Relaxed structures: V2MoAl

The amount of W in V2MoAl was varied, by putting it in place of one Mo atom in cells of 32 and 16 atoms. In each cell the atoms and the lattice relaxed.

V2MoAl (P42/mmc), relaxed in r2SCAN+SOC:
{"group": "P4_2/mmc", "cell": {"a": 4.795, "c": 4.938}, "sites": [["Al", "2c", 0, 0.5, 0], ["Mo", "2f", 0.5, 0.5, 0.25], ["V", "4j", 0, 0.2542, 0.5]]}

W substituting for Mo in V2MoAl (P42/mmc), 12.5% W, relaxed in r2SCAN:
{"group": "I-4m2", "cell": {"a": 9.57, "c": 9.924}, "sites": [["Al", "8i", 0, 0.2498, 0.8742], ["Al", "8i", 0, 0.2504, 0.375], ["Mo", "2b", 0, 0, 0.5], ["Mo", "2c", 0, 0.5, 0.25], ["Mo", "2d", 0, 0.5, 0.75], ["Mo", "4e", 0, 0, 0.252], ["Mo", "4f", 0, 0.5, 0.5003], ["V", "16j", 0.1211, 0.2492, 0.1243], ["V", "16j", 0.1219, 0.2502, 0.6245], ["W", "2a", 0, 0, 0]]}

W substituting for Mo in V2MoAl (P42/mmc), 12.5% W, relaxed in PBEsol:
{"group": "I-4m2", "cell": {"a": 9.513, "c": 9.881}, "sites": [["Al", "8i", 0, 0.25, 0.8743], ["Al", "8i", 0, 0.2504, 0.3751], ["Mo", "2b", 0, 0, 0.5], ["Mo", "2c", 0, 0.5, 0.25], ["Mo", "2d", 0, 0.5, 0.75], ["Mo", "4e", 0, 0, 0.2519], ["Mo", "4f", 0, 0.5, 0.5002], ["V", "16j", 0.1209, 0.2492, 0.1246], ["V", "16j", 0.1215, 0.2502, 0.6248], ["W", "2a", 0, 0, 0]]}

W substituting for Mo in V2MoAl (P42/mmc), 12.5% W, relaxed in r2SCAN+SOC:
{"group": "I-4m2", "cell": {"a": 9.578, "c": 9.912}, "sites": [["Al", "8i", 0, 0.2497, 0.8742], ["Al", "8i", 0, 0.2505, 0.3751], ["Mo", "2b", 0, 0, 0.5], ["Mo", "2c", 0, 0.5, 0.25], ["Mo", "2d", 0, 0.5, 0.75], ["Mo", "4e", 0, 0, 0.2522], ["Mo", "4f", 0, 0.5, 0.5004], ["V", "16j", 0.1216, 0.2491, 0.1243], ["V", "16j", 0.1225, 0.2503, 0.6246], ["W", "2a", 0, 0, 0]]}

W substituting for Mo in V2MoAl (P42/mmc), 12.5% W, relaxed in HSE06:
{"group": "I-4m2", "cell": {"a": 9.482, "c": 10.01}, "sites": [["Al", "8i", 0, 0.2499, 0.8738], ["Al", "8i", 0, 0.2504, 0.375], ["Mo", "2b", 0, 0, 0.5], ["Mo", "2c", 0, 0.5, 0.25], ["Mo", "2d", 0, 0.5, 0.75], ["Mo", "4e", 0, 0, 0.252], ["Mo", "4f", 0, 0.5, 0.5007], ["V", "16j", 0.1169, 0.2494, 0.124], ["V", "16j", 0.118, 0.2501, 0.6239], ["W", "2a", 0, 0, 0]]}

W substituting for Mo in V2MoAl (P42/mmc), 25% W, relaxed in r2SCAN:
{"group": "I-42m", "cell": {"a": 6.76, "c": 9.957}, "sites": [["Al", "8i", 0.2498, 0.2498, 0.6257], ["Mo", "2a", 0, 0, 0], ["Mo", "4e", 0, 0, 0.2484], ["V", "16j", 0.1284, 0.37, 0.376], ["W", "2b", 0, 0, 0.5]]}

W substituting for Mo in V2MoAl (P42/mmc), 25% W, relaxed in PBEsol:
{"group": "I-42m", "cell": {"a": 6.723, "c": 9.901}, "sites": [["Al", "8i", 0.25, 0.25, 0.6258], ["Mo", "2a", 0, 0, 0], ["Mo", "4e", 0, 0, 0.2484], ["V", "16j", 0.1282, 0.37, 0.376], ["W", "2b", 0, 0, 0.5]]}

W substituting for Mo in V2MoAl (P42/mmc), 25% W, relaxed in r2SCAN+SOC:
{"group": "I-42m", "cell": {"a": 6.764, "c": 9.947}, "sites": [["Al", "8i", 0.2498, 0.2498, 0.6257], ["Mo", "2a", 0, 0, 0], ["Mo", "4e", 0, 0, 0.2483], ["V", "16j", 0.1279, 0.3704, 0.376], ["W", "2b", 0, 0, 0.5]]}

W substituting for Mo in V2MoAl (P42/mmc), 25% W, relaxed in HSE06:
{"group": "I-42m", "cell": {"a": 6.699, "c": 10.04}, "sites": [["Al", "8i", 0.25, 0.25, 0.6263], ["Mo", "2a", 0, 0, 0], ["Mo", "4e", 0, 0, 0.2487], ["V", "16j", 0.1324, 0.3665, 0.3772], ["W", "2b", 0, 0, 0.5]]}
